Relaxed structures from a DFT study of interstitial P in LiTaO3 (R3c)

They can include metastable forms and reference structures, such as a clean host or a free molecule. Learned potentials proposed many of the starting structures, and made any amorphous part.

A periodic cell (Li16O48PTa16, charge +3), relaxed in r2SCAN:
81
Lattice="5.1374 -8.8982 0 -5.1374 -8.8982 0 -5.1374 -2.9661 -9.201" pbc="T T T"
Li -7.665 -16.255 -9.176
Li -2.64 -16.308 -9.177
Li -5.107 -11.926 -9.18
Ta -7.633 -10.365 -8.544
Ta -2.628 -10.325 -8.542
Ta -5.163 -6.016 -8.549
Ta -5.139 -14.831 -8.436
O -4.233 -19.357 -7.512
O -4.089 -16.116 -7.502
O -6.777 -15.096 -7.504
O -1.602 -14.982 -7.472
O -4.548 -13.276 -7.507
O -1.673 -11.783 -7.507
O -6.773 -11.692 -7.473
O -4.241 -10.583 -7.521
O -1.898 -8.913 -7.479
O -7.046 -8.832 -7.521
O -4.129 -7.278 -7.518
O -4.369 -4.457 -7.511
Li -5.118 -17.652 -6.905
Li -7.591 -13.437 -6.9
Li -2.702 -13.401 -6.905
Li -5.137 -8.898 -6.879
Ta 0.001 -11.868 -6.72
Ta -2.516 -16.333 -6.19
Ta -5.153 -11.813 -6.189
Ta -2.61 -7.456 -6.191
O -3.576 -17.597 -5.216
O -3.169 -14.738 -5.245
O -6.198 -13.173 -5.242
O -3.529 -12.091 -5.212
O -5.823 -10.319 -5.21
O -3.566 -8.78 -5.209
O -0.911 -7.68 -5.235
O -6.032 -7.592 -5.199
O -3.178 -5.899 -5.225
O -0.835 -12.996 -5.03
O 1.392 -12.019 -5.029
O -0.565 -10.576 -5.029
Li -5.141 -14.826 -4.823
Li -2.612 -10.414 -4.535
Li 2.564 -10.328 -4.53
Li -5.088 -5.954 -4.528
P -0.007 -11.86 -4.137
Ta -5.138 -8.899 -3.902
Ta -2.706 -13.396 -3.844
Ta 0.031 -8.758 -3.84
Ta -2.468 -4.546 -3.843
O -1.583 -14.621 -2.898
O 1.015 -13.73 -2.913
O -4.312 -13.525 -2.88
O -2.114 -11.81 -2.918
O 1.102 -10.063 -2.912
O -1.597 -9.112 -2.9
O -4.525 -7.417 -2.85
O 0.723 -7.301 -2.882
O -1.535 -5.869 -2.89
O -1.956 -2.956 -2.905
O -1.586 -18.009 -2.845
O -4.162 -10.169 -2.848
Li -2.499 -16.327 -2.298
Li -5.161 -11.798 -2.31
Li -2.612 -7.464 -2.302
Li 0.003 -11.855 -1.881
Ta -0.005 -14.824 -1.563
Ta -2.561 -10.389 -1.571
Ta 2.561 -10.389 -1.568
Ta -0.001 -5.935 -1.568
Li -5.138 -8.899 -0.972
O -1.029 -16.162 -0.618
O -0.627 -13.28 -0.617
O -3.576 -11.702 -0.591
O 1.539 -11.699 -0.615
O -0.918 -10.614 -0.612
O -3.203 -8.827 -0.619
O 1.927 -8.849 -0.594
O -0.962 -7.282 -0.584
O -3.491 -6.138 -0.588
O 1.645 -6.088 -0.579
O -0.69 -4.431 -0.583
O -0.908 -1.709 -0.609

A periodic cell (Li16O48PTa16, charge -1), relaxed in r2SCAN:
81
Lattice="5.1374 -8.8982 0 -5.1374 -8.8982 0 -5.1374 -2.9661 -9.201" pbc="T T T"
Li -2.577 -7.382 -9.172
Li -0.07 -11.825 -9.132
Ta -5.224 -14.882 -8.51
Ta -7.682 -10.383 -8.499
Ta -5.115 -5.933 -8.502
Ta -2.596 -10.301 -8.43
P -3.86 -13.072 -7.919
O -4.105 -16.21 -7.592
O -6.972 -15.061 -7.636
O -4.175 -19.451 -7.493
O -1.596 -15.123 -7.531
O -6.724 -11.726 -7.507
O -1.478 -11.571 -7.506
O -7.033 -8.879 -7.518
O -1.863 -8.796 -7.505
O -4.167 -7.266 -7.503
O -4.536 -4.396 -7.491
O -4.176 -10.324 -7.4
Li -5.118 -17.771 -6.908
Li -2.6 -4.468 -6.888
Li -5.179 -8.82 -6.793
O -4.94 -13.872 -6.737
Li -2.01 -13.471 -6.709
Ta -5.125 -11.859 -6.254
Ta -2.586 -16.334 -6.223
Ta 0.04 -11.77 -6.154
Ta -2.578 -7.384 -6.201
O -3.592 -17.63 -5.226
O -3.099 -14.788 -5.22
O -0.974 -13.131 -5.206
O -5.787 -10.263 -5.236
O -0.676 -10.271 -5.207
O -3.552 -8.675 -5.18
O -6.067 -7.61 -5.226
O -0.918 -7.534 -5.222
O -3.204 -5.822 -5.238
O -3.515 -3.092 -5.151
O -3.528 -12.035 -5.142
O -6.218 -12.97 -5.005
Li -5.109 -14.668 -4.921
Li -7.672 -10.363 -4.568
Li -2.608 -10.355 -4.605
Li -0.008 -14.801 -4.532
Ta -2.584 -13.314 -3.887
Ta -5.194 -8.9 -3.912
Ta -0.019 -8.835 -3.889
Ta -2.573 -4.452 -3.865
O -1.673 -17.989 -2.892
O -1.58 -14.655 -2.926
O -4.221 -13.551 -2.916
O 0.871 -13.552 -2.929
O -1.923 -11.79 -2.938
O -4.164 -10.222 -2.939
O 0.966 -10.141 -2.888
O -1.656 -9.059 -2.895
O -4.51 -7.36 -2.938
O 0.665 -7.363 -2.882
O -1.608 -5.77 -2.864
O -1.95 -2.89 -2.864
Li -5.158 -11.866 -2.37
Li 0.001 -11.872 -2.262
Li -2.619 -7.394 -2.27
Li -2.542 -16.28 -2.241
Ta -0.015 -14.843 -1.603
Ta -2.628 -10.377 -1.625
Ta 2.549 -10.449 -1.59
Ta -0.005 -5.909 -1.601
O 1.499 -11.819 -0.809
O -3.616 -11.716 -0.659
O -1.006 -10.653 -0.666
O -1.048 -16.148 -0.645
O -0.693 -13.338 -0.636
O -3.236 -8.859 -0.61
O -1 -7.264 -0.634
O -3.503 -6.163 -0.618
O 1.639 -6.117 -0.613
O -0.659 -4.399 -0.631
O -0.967 -1.674 -0.571
Li -0.1 -8.951 -0.452
O 1.874 -8.887 -0.516
Li 2.524 -13.342 -0.007

A periodic cell (Li16O48PTa16, charge -3), relaxed in r2SCAN:
81
Lattice="5.1374 -8.8982 0 -5.1374 -8.8982 0 -5.1374 -2.9661 -9.201" pbc="T T T"
Li -7.581 -7.411 -9.145
Ta -5.152 -14.754 -8.53
Ta -2.584 -10.42 -8.498
Ta -5.092 -5.907 -8.485
Ta -7.779 -10.304 -8.324
O -4.516 -19.828 -8.016
Li -5.083 -17.726 -7.852
O -6.891 -8.646 -7.693
O -1.603 -15.024 -7.571
O -4.481 -13.248 -7.553
O -1.863 -8.864 -7.556
O -4.067 -7.265 -7.554
O -4.123 -16.023 -7.546
O -6.76 -15.001 -7.508
O -6.736 -11.711 -7.478
O -4.24 -10.554 -7.524
O -1.675 -11.693 -7.43
O -4.485 -4.5 -7.389
Li -5.118 -8.841 -6.961
Li -2.486 -13.384 -6.938
Li -2.596 -4.458 -6.797
Ta -2.592 -16.33 -6.203
Ta -5.131 -11.87 -6.207
Ta 0.077 -11.668 -6.249
Ta -2.505 -7.465 -6.215
P -3.441 -18.57 -5.986
O -3.098 -14.508 -5.496
O -6.1 -13.208 -5.2
O -0.927 -13.09 -5.199
O -3.527 -11.974 -5.155
O -5.714 -10.349 -5.19
O -3.55 -8.746 -5.245
O -6.002 -7.6 -5.241
O -0.918 -7.611 -5.188
O -3.166 -5.966 -5.194
O -3.489 -3.363 -5.18
O -0.855 -10.443 -5.086
Li -5.121 -5.839 -4.874
Li -4.882 -14.899 -4.63
Li -2.619 -10.343 -4.488
O -3.525 -16.553 -4.438
Li -2.273 -1.728 -4.288
Ta -2.502 -13.327 -4.024
Ta 0.124 -8.946 -4.044
Ta -5.12 -8.854 -3.929
Ta -2.547 -4.519 -3.881
O -1.535 -14.683 -2.994
O -4.17 -13.755 -3.005
O -1.634 -9.174 -2.99
O -1.596 -18.035 -2.921
O 0.95 -13.551 -2.87
O -1.938 -11.878 -2.879
O 1.089 -10.261 -2.936
O -4.131 -10.199 -2.927
O -1.618 -5.831 -2.854
O -1.864 -2.972 -2.897
O -4.444 -7.4 -2.849
Li -2.705 -16.319 -2.673
O 0.377 -7.63 -2.511
Li -0.004 -11.834 -2.401
Li -2.44 -7.513 -2.187
Li 0.09 -3.067 -2.246
Ta -2.519 -10.324 -1.662
Ta -0.04 -14.822 -1.642
Ta 2.587 -10.405 -1.568
Ta -0.008 -5.986 -1.57
O -1.069 -16.126 -0.67
O -0.86 -10.551 -0.668
O -3.079 -8.801 -0.689
O -0.585 -4.331 -0.703
O -0.674 -13.306 -0.591
O -3.54 -11.653 -0.633
O 1.599 -11.725 -0.626
O 1.931 -8.901 -0.579
O 1.619 -6.123 -0.555
O -0.891 -1.631 -0.605
O -1.111 -7.137 -0.46
O -3.658 -6.08 -0.434
Li -5.055 -8.835 -0.349
Li -0.075 -8.784 -0.14
Li 2.516 -4.431 -0.021

A periodic cell (Li16O48PTa16, charge -1), relaxed in r2SCAN:
81
Lattice="5.1374 -8.8982 0 -5.1374 -8.8982 0 -5.1374 -2.9661 -9.201" pbc="T T T"
Li -7.665 -7.397 -9.178
Li -2.587 -7.379 -9.19
Li -5.123 -3.016 -9.177
Ta -5.153 -14.769 -8.542
Ta -2.571 -10.389 -8.521
Ta -7.597 -10.338 -8.538
Ta -5.102 -5.922 -8.531
Li -5.093 -17.693 -7.767
O -6.954 -8.731 -7.74
O -4.079 -16.03 -7.604
O -1.6 -14.978 -7.558
O -4.476 -13.239 -7.585
O -1.88 -8.843 -7.555
O -4.492 -4.353 -7.577
O -6.757 -14.996 -7.517
O -6.708 -11.675 -7.488
O -1.553 -11.703 -7.53
O -4.192 -10.568 -7.532
O -4.079 -7.225 -7.545
O -4.161 -19.385 -7.389
Li -2.566 -13.36 -6.909
Li -5.125 -8.838 -6.916
Li -2.613 -4.413 -6.867
Ta -2.542 -16.229 -6.231
Ta -5.104 -11.887 -6.208
Ta -2.507 -7.445 -6.216
Ta -0.059 -11.896 -6.149
P -3.509 -18.336 -5.764
O -3.244 -14.609 -5.362
O -5.964 -7.628 -5.315
O -0.982 -13.277 -5.222
O -6.125 -13.166 -5.204
O -3.469 -12.033 -5.215
O -5.675 -10.34 -5.236
O -3.509 -8.741 -5.239
O -0.9 -7.574 -5.19
O -3.183 -5.932 -5.212
O -3.531 -3.316 -5.227
O -0.833 -10.514 -5.109
Li -5.107 -5.973 -4.657
Li -5.099 -14.804 -4.621
O -3.289 -16.971 -4.482
Li -2.627 -10.371 -4.517
Li -7.368 -10.725 -4.426
Ta 0.042 -8.933 -4.005
Ta -2.569 -13.358 -3.931
Ta -5.111 -8.879 -3.944
Ta -2.596 -4.523 -3.882
O -4.229 -13.594 -2.962
O -4.12 -10.221 -2.955
O -1.68 -9.145 -2.957
O -1.559 -18.072 -2.93
O -1.607 -14.725 -2.94
O 0.892 -13.55 -2.913
O -1.937 -11.878 -2.892
O 1.003 -10.211 -2.883
O -4.472 -7.353 -2.947
O -1.615 -5.78 -2.863
O -1.925 -2.958 -2.935
Li -2.677 -16.418 -2.696
O 0.443 -7.42 -2.73
Li -2.521 -7.459 -2.358
Li -0.005 -11.827 -2.319
Li 0.018 -2.969 -2.263
Ta -0.034 -14.85 -1.629
Ta 2.57 -10.393 -1.611
Ta -2.561 -10.329 -1.645
Ta 0.049 -5.931 -1.611
O -3.555 -11.684 -0.656
O 1.568 -11.702 -0.658
O -0.902 -10.559 -0.666
O -0.626 -4.36 -0.659
O -0.943 -16.157 -0.565
O -0.648 -13.329 -0.593
O -3.209 -8.829 -0.613
O 1.961 -8.841 -0.637
O -0.992 -7.259 -0.584
O -3.565 -6.135 -0.571
O 1.66 -6.103 -0.584
O -0.912 -1.682 -0.647
Li 0.044 -8.889 -0.088

A periodic cell (Li16O48PTa16, charge +1), relaxed in r2SCAN:
81
Lattice="5.1374 -8.8982 0 -5.1374 -8.8982 0 -5.1374 -2.9661 -9.201" pbc="T T T"
Li -2.648 -7.42 -9.162
Li -0.07 -11.844 -9.145
Ta -5.218 -14.922 -8.636
Ta -7.716 -10.375 -8.451
Ta -5.102 -5.887 -8.477
Ta -2.556 -10.314 -8.394
P -3.545 -13.241 -8.146
O -4.227 -19.395 -7.456
O -4.157 -16.065 -7.494
O -6.843 -15.079 -7.489
O -1.536 -15.092 -7.452
O -1.463 -11.593 -7.478
O -1.894 -8.85 -7.453
O -7.079 -8.791 -7.521
O -4.121 -7.273 -7.528
O -4.488 -4.375 -7.474
O -5.02 -13.205 -7.44
O -4.187 -10.54 -7.358
O -6.838 -11.56 -7.315
Li -5.117 -17.731 -6.854
Li -7.633 -13.326 -6.935
Li -5.15 -8.823 -6.888
Li -2.024 -13.478 -6.571
Ta -2.548 -16.307 -6.192
Ta -2.61 -7.382 -6.197
Ta 0.062 -11.771 -6.138
Ta -5.2 -11.708 -6.064
Li -5.118 -14.762 -5.303
O -3.162 -14.694 -5.285
O -3.608 -17.571 -5.208
O -6.166 -13.16 -5.164
O -0.658 -10.285 -5.157
O -3.612 -8.713 -5.183
O -0.944 -7.565 -5.188
O -3.264 -5.869 -5.206
O -0.97 -13.091 -5.147
O -3.581 -12.022 -5.097
O -5.913 -10.246 -5.122
O -6.084 -7.585 -5.15
O -3.487 -3.118 -5.117
Li 2.485 -10.303 -4.652
Li -2.591 -10.363 -4.583
Li -0.045 -14.755 -4.515
Ta -2.596 -13.324 -3.853
Ta -0.036 -8.812 -3.9
Ta -2.579 -4.542 -3.918
Ta -5.163 -8.847 -3.84
O -1.811 -2.96 -2.958
O -1.575 -14.673 -2.946
O 0.901 -13.611 -2.94
O -1.949 -11.783 -2.914
O -4.158 -10.198 -2.888
O 1.017 -10.147 -2.91
O -4.481 -7.368 -2.864
O -1.664 -17.965 -2.818
O -4.186 -13.567 -2.828
O -1.63 -9.048 -2.836
O 0.664 -7.436 -2.765
O -1.603 -5.781 -2.846
Li 0.014 -11.869 -2.425
Li -2.543 -16.242 -2.319
Li -5.059 -11.896 -2.273
Li -2.589 -7.384 -2.188
Ta 2.612 -10.594 -1.759
Ta -0.028 -14.857 -1.582
Ta -2.612 -10.36 -1.592
Ta -0.032 -5.911 -1.572
O 1.522 -11.934 -0.962
Li -0.086 -8.873 -0.934
O -0.776 -13.352 -0.655
O -0.933 -10.597 -0.674
O -1.108 -16.185 -0.635
O -3.579 -11.7 -0.614
O -3.231 -8.853 -0.556
O -1.056 -7.239 -0.594
O -3.564 -6.12 -0.575
O -0.63 -4.392 -0.591
O -0.995 -1.713 -0.56
O 1.597 -6.228 -0.541
O 1.703 -9.216 -0.231
Li -2.564 -4.482 -0.004

A periodic cell (Li16O48PTa16, charge -2, atomic moments summing to 0.8 μB), relaxed in r2SCAN:
81
Lattice="5.1374 -8.8982 0 -5.1374 -8.8982 0 -5.1374 -2.9661 -9.201" pbc="T T T"
Li -7.629 -7.386 -9.192
Ta -5.143 -14.762 -8.536
Ta -2.589 -10.419 -8.509
Ta -5.088 -5.925 -8.522
Ta -7.702 -10.27 -8.345
Li -5.103 -17.708 -7.852
O -4.448 -19.653 -7.743
O -6.829 -8.622 -7.749
O -4.071 -16.012 -7.593
O -1.596 -14.955 -7.569
O -4.482 -13.243 -7.556
O -1.885 -8.866 -7.558
O -4.062 -7.242 -7.552
O -6.749 -15.005 -7.515
O -6.726 -11.694 -7.478
O -1.658 -11.734 -7.483
O -4.225 -10.559 -7.521
O -4.49 -4.434 -7.501
Li -2.566 -13.376 -6.878
Li -5.082 -8.827 -6.936
Li -2.612 -4.436 -6.839
Ta -2.512 -16.245 -6.238
Ta -5.128 -11.872 -6.204
Ta -0.035 -11.821 -6.179
Ta -2.497 -7.455 -6.223
P -3.408 -18.431 -5.995
O -3.205 -14.592 -5.378
O -5.944 -7.593 -5.275
O -6.13 -13.182 -5.201
O -0.987 -13.21 -5.236
O -3.505 -12.016 -5.186
O -5.704 -10.341 -5.197
O -3.515 -8.745 -5.245
O -0.875 -7.599 -5.221
O -3.168 -5.948 -5.211
O -3.542 -3.333 -5.211
O -0.854 -10.482 -5.088
Li -5.102 -5.9 -4.748
Li -5.034 -14.831 -4.604
O -3.326 -16.889 -4.48
Li -2.641 -10.373 -4.493
Li -2.304 -1.768 -4.354
Ta 0.093 -8.955 -4.064
Ta -2.567 -13.349 -3.941
Ta -5.105 -8.862 -3.931
Ta -2.576 -4.524 -3.875
O -4.216 -13.652 -2.972
O -4.097 -10.202 -2.954
O 1.068 -10.237 -2.958
O -1.615 -9.149 -2.957
O -1.559 -18.046 -2.914
O -1.58 -14.709 -2.948
O 0.91 -13.552 -2.898
O -1.931 -11.88 -2.887
O -4.442 -7.372 -2.891
O -1.902 -2.961 -2.927
O -1.636 -5.8 -2.848
Li -2.69 -16.382 -2.689
O 0.402 -7.479 -2.702
Li 0.007 -11.823 -2.351
Li 0.047 -3.015 -2.261
Li -2.482 -7.483 -2.191
Ta -0.036 -14.853 -1.63
Ta 2.593 -10.386 -1.591
Ta -2.537 -10.303 -1.639
Ta 0.001 -5.977 -1.569
O 1.584 -11.703 -0.661
O -0.867 -10.558 -0.67
O -0.608 -4.326 -0.707
O -1.009 -16.155 -0.61
O -0.649 -13.333 -0.579
O -3.538 -11.666 -0.647
O 1.915 -8.864 -0.63
O -3.143 -8.819 -0.628
O 1.633 -6.122 -0.576
O -0.897 -1.649 -0.636
O -1.053 -7.197 -0.51
O -3.611 -6.11 -0.48
Li -0.037 -8.841 -0.112
Li -2.593 -13.329 -0.027
Li -5.061 -8.9 -0.027

A periodic cell (Li16O48PTa16, atomic moments summing to 0.6 μB), relaxed in r2SCAN:
81
Lattice="5.1374 -8.8982 0 -5.1374 -8.8982 0 -5.1374 -2.9661 -9.201" pbc="T T T"
Li -2.599 -16.346 -9.197
Li -2.602 -7.375 -9.19
Li -0.06 -11.823 -9.134
Ta -5.215 -14.945 -8.549
Ta -7.657 -10.401 -8.471
Ta -5.139 -5.913 -8.473
Ta -2.583 -10.281 -8.404
P -3.969 -12.96 -8.079
O -6.953 -15.117 -7.656
O -4.103 -16.194 -7.582
O -4.174 -19.468 -7.482
O -1.638 -15.036 -7.501
O -1.514 -11.617 -7.493
O -7.044 -8.849 -7.52
O -1.837 -8.818 -7.473
O -4.186 -7.254 -7.477
O -4.505 -4.393 -7.479
O -6.711 -11.698 -7.447
O -4.155 -10.307 -7.349
Li -5.087 -17.791 -6.898
O -4.987 -13.788 -6.866
Li -7.678 -13.375 -6.941
Li -5.19 -8.81 -6.801
Li -2.18 -13.385 -6.625
Ta -2.564 -16.309 -6.209
Ta -5.102 -11.808 -6.192
Ta 0.041 -11.8 -6.156
Ta -2.591 -7.389 -6.201
O -3.587 -17.614 -5.221
O -3.149 -14.772 -5.221
O -0.981 -13.145 -5.196
O -3.493 -12.059 -5.167
O -5.795 -10.254 -5.21
O -0.667 -10.282 -5.197
O -3.549 -8.676 -5.162
O -6.068 -7.6 -5.21
O -0.915 -7.525 -5.211
O -3.181 -5.817 -5.244
O -3.522 -3.099 -5.124
Li -5.121 -14.651 -4.993
O -6.177 -12.967 -4.99
Li -7.684 -10.354 -4.589
Li -2.595 -10.371 -4.596
Li 0.001 -14.791 -4.537
Ta -2.566 -13.339 -3.852
Ta -5.179 -8.891 -3.885
Ta -0.023 -8.826 -3.928
Ta -2.569 -4.469 -3.874
O -1.669 -17.983 -2.87
O -1.573 -14.684 -2.93
O -4.207 -13.557 -2.887
O 0.886 -13.575 -2.92
O -1.93 -11.801 -2.917
O -4.152 -10.218 -2.929
O 0.964 -10.123 -2.859
O -4.492 -7.364 -2.918
O -1.599 -5.765 -2.853
O -1.923 -2.9 -2.874
O -1.616 -9.064 -2.844
O 0.652 -7.406 -2.818
Li -5.133 -11.87 -2.326
Li 0.01 -11.881 -2.319
Li -2.543 -16.275 -2.249
Li -2.594 -7.391 -2.244
Ta 0.001 -14.869 -1.592
Ta 2.569 -10.495 -1.632
Ta -2.629 -10.38 -1.599
Ta -0.011 -5.901 -1.584
Li -0.083 -8.921 -1.074
O 1.522 -11.85 -0.812
O -0.716 -13.354 -0.652
O -1.068 -16.171 -0.641
O -3.628 -11.704 -0.633
O -0.987 -10.64 -0.648
O -3.229 -8.863 -0.584
O -1.009 -7.262 -0.624
O -3.515 -6.172 -0.597
O 1.635 -6.138 -0.585
O -0.657 -4.395 -0.598
O -0.976 -1.667 -0.561
O 1.791 -8.981 -0.422

A periodic cell (Li38O114PTa38, charge -3), relaxed in r2SCAN:
191
Lattice="7.706 10.3812 4.6005 12.8434 -1.483 -4.6005 -5.1374 11.8642 -4.6005" pbc="T T T"
Li 8.035 10.139 -8.884
O 8.359 8.887 -7.481
O 6.17 10.518 -7.505
O 8.658 11.591 -7.536
Li 5.136 8.908 -6.902
Li 10.279 8.9 -6.864
Ta 10.286 5.962 -6.17
Ta 2.611 10.433 -6.216
Ta 7.691 10.386 -6.153
Ta 10.235 14.811 -6.191
O 9.312 4.6 -5.204
O 6.79 5.722 -5.214
O 11.909 5.838 -5.171
O 4.489 7.46 -5.194
O 9.598 7.478 -5.228
O 6.713 9.041 -5.198
O 1.563 9.078 -5.211
O 11.815 9.054 -5.217
O -0.909 10.148 -5.231
O 4.231 10.191 -5.199
O 9.355 10.187 -5.211
O 1.906 11.923 -5.21
O 7.059 11.882 -5.173
O 12.155 11.915 -5.205
O 9.281 13.488 -5.187
O 11.902 14.62 -5.234
O 6.773 14.654 -5.15
O 9.609 16.341 -5.236
O 11.795 17.988 -5.222
O 4.074 13.581 -5.073
Li 5.122 11.925 -4.751
Li 10.453 2.883 -4.7
Li 2.566 7.451 -4.597
Li -0.017 11.846 -4.567
Li 12.812 16.353 -4.637
O 11.821 1.24 -4.477
Li 7.712 7.4 -4.538
Li 12.836 7.444 -4.533
Li 10.268 11.861 -4.522
Li 7.718 16.349 -4.543
Ta 10.371 -0.068 -4.047
Ta 7.743 4.435 -3.877
Ta 12.844 4.439 -3.949
Ta 0.034 8.916 -3.891
Ta 5.148 8.903 -3.874
Ta 10.262 8.903 -3.874
Ta -2.546 13.347 -3.918
Ta 2.531 13.348 -3.857
Ta 7.71 13.36 -3.892
Ta 12.814 13.356 -3.867
Ta 15.382 17.741 -3.852
Ta 10.344 17.797 -3.917
O 13.83 3.104 -2.955
O 11.209 4.116 -2.957
O 8.618 -0.272 -2.923
O 5.782 1.526 -2.93
O 3.586 3.135 -2.931
O 8.674 3.13 -2.868
O 6.074 4.244 -2.925
O 3.242 6.004 -2.914
O 8.365 5.978 -2.93
O 13.458 5.994 -2.921
O 1.019 7.577 -2.907
O 6.133 7.574 -2.899
O 11.235 7.568 -2.91
O -1.643 8.701 -2.927
O 3.504 8.728 -2.903
O 8.61 8.685 -2.938
O 13.7 8.713 -2.931
O 0.642 10.437 -2.908
O 5.796 10.402 -2.854
O 10.89 10.43 -2.897
O 16.042 10.436 -2.949
O -1.564 12.012 -2.931
O 3.523 12.012 -2.898
O 8.678 12.02 -2.888
O 13.824 12.028 -2.92
O 6.049 13.138 -2.907
O 11.178 13.139 -2.921
O 16.34 13.144 -2.912
O 0.866 13.163 -2.895
O -1.93 14.871 -2.923
O 3.203 14.853 -2.866
O 8.361 14.855 -2.896
O 13.485 14.871 -2.905
O 0.994 16.441 -2.923
O 11.281 16.447 -2.919
O 16.406 16.424 -2.895
O 6.135 16.472 -2.92
O 3.461 17.591 -2.906
O 8.619 17.557 -2.948
O 13.748 17.589 -2.872
Li 12.71 1.422 -2.763
O 16.273 7.566 -2.822
O 10.892 19.263 -2.836
O 10.643 1.3 -2.533
Li -0.013 5.915 -2.372
Li 7.742 1.44 -2.31
Li 10.275 5.88 -2.251
Li 5.156 14.855 -2.275
Li 7.743 19.266 -2.285
Li 5.156 5.925 -2.239
Li 15.414 5.907 -2.231
Li 2.551 10.398 -2.211
Li 12.815 10.392 -2.247
Li -0.036 14.839 -2.244
Li 10.279 14.809 -2.247
Li 15.406 14.81 -2.243
Li 7.72 10.339 -2.145
Ta -0.015 2.944 -1.586
Ta 10.287 2.894 -1.582
Ta 5.148 2.985 -1.584
Ta 2.591 7.42 -1.58
Ta 7.718 7.423 -1.56
Ta 12.822 7.394 -1.579
Ta 18.015 7.59 -1.626
Ta -0.025 11.883 -1.567
Ta 5.109 11.885 -1.616
Ta 15.413 11.854 -1.587
Ta 2.531 16.282 -1.585
Ta 7.739 16.343 -1.6
Ta 12.843 16.308 -1.562
Ta 5.146 20.702 -1.609
Ta 10.22 11.857 -1.543
O -0.52 4.796 -0.851
O 7.152 8.967 -0.658
O 4.047 10.585 -0.65
O 9.649 13.455 -0.664
O 6.69 15.014 -0.651
O 2.028 -0.007 -0.597
O 4.165 1.637 -0.624
O 1.683 2.743 -0.647
O 6.765 2.776 -0.589
O 4.489 4.502 -0.639
O 9.602 4.512 -0.612
O 6.703 6.098 -0.6
O 11.813 6.071 -0.635
O 4.252 7.243 -0.612
O 9.364 7.215 -0.614
O 14.427 7.204 -0.573
O 12.17 8.943 -0.62
O 1.912 8.962 -0.627
O 14.364 10.546 -0.644
O 9.219 10.591 -0.562
O 16.984 11.64 -0.555
O 1.596 11.671 -0.601
O 11.895 11.664 -0.608
O 4.478 13.386 -0.579
O 14.777 13.402 -0.633
O 1.546 14.959 -0.612
O 11.861 14.98 -0.612
O 4.217 16.135 -0.645
O 9.371 16.137 -0.617
O 7.07 17.84 -0.609
O 4.116 19.426 -0.609
O 1.576 20.339 -0.58
O 1.676 6.146 -0.536
O 17.092 8.815 -0.459
O 6.657 11.672 -0.477
O 1.913 17.753 -0.548
Li 5.184 8.959 -0.336
Li 2.591 4.438 0.034
Li 7.697 4.452 0.017
Li 10.209 8.919 0.045
Li 12.85 13.342 0.041
Li 15.301 8.918 0.091
Li 2.539 13.325 0.054
Li 7.732 13.372 0.06
Li 5.157 17.821 0.057
Ta 10.236 5.883 0.704
Ta 2.531 10.339 0.744
Ta 12.818 10.379 0.714
Ta 10.28 14.845 0.731
Ta 5.126 14.909 0.686
Ta 5.135 5.962 0.755
Ta 7.62 10.443 0.901
O 5.736 9.841 1.22
Li 5.146 11.948 1.442
O 8.518 12.098 1.483
O 3.467 5.697 1.671
O 10.924 7.434 1.675
O 8.698 9.039 1.683
O 13.834 9.059 1.673
O 11.181 10.164 1.677
O 6.169 13.639 1.652
O 8.66 14.667 1.664
O 5.779 16.425 1.653
O 5.746 7.359 1.817
Li 10.282 11.891 2.289
Li 7.671 7.402 2.399
P 6.841 11.069 3.228
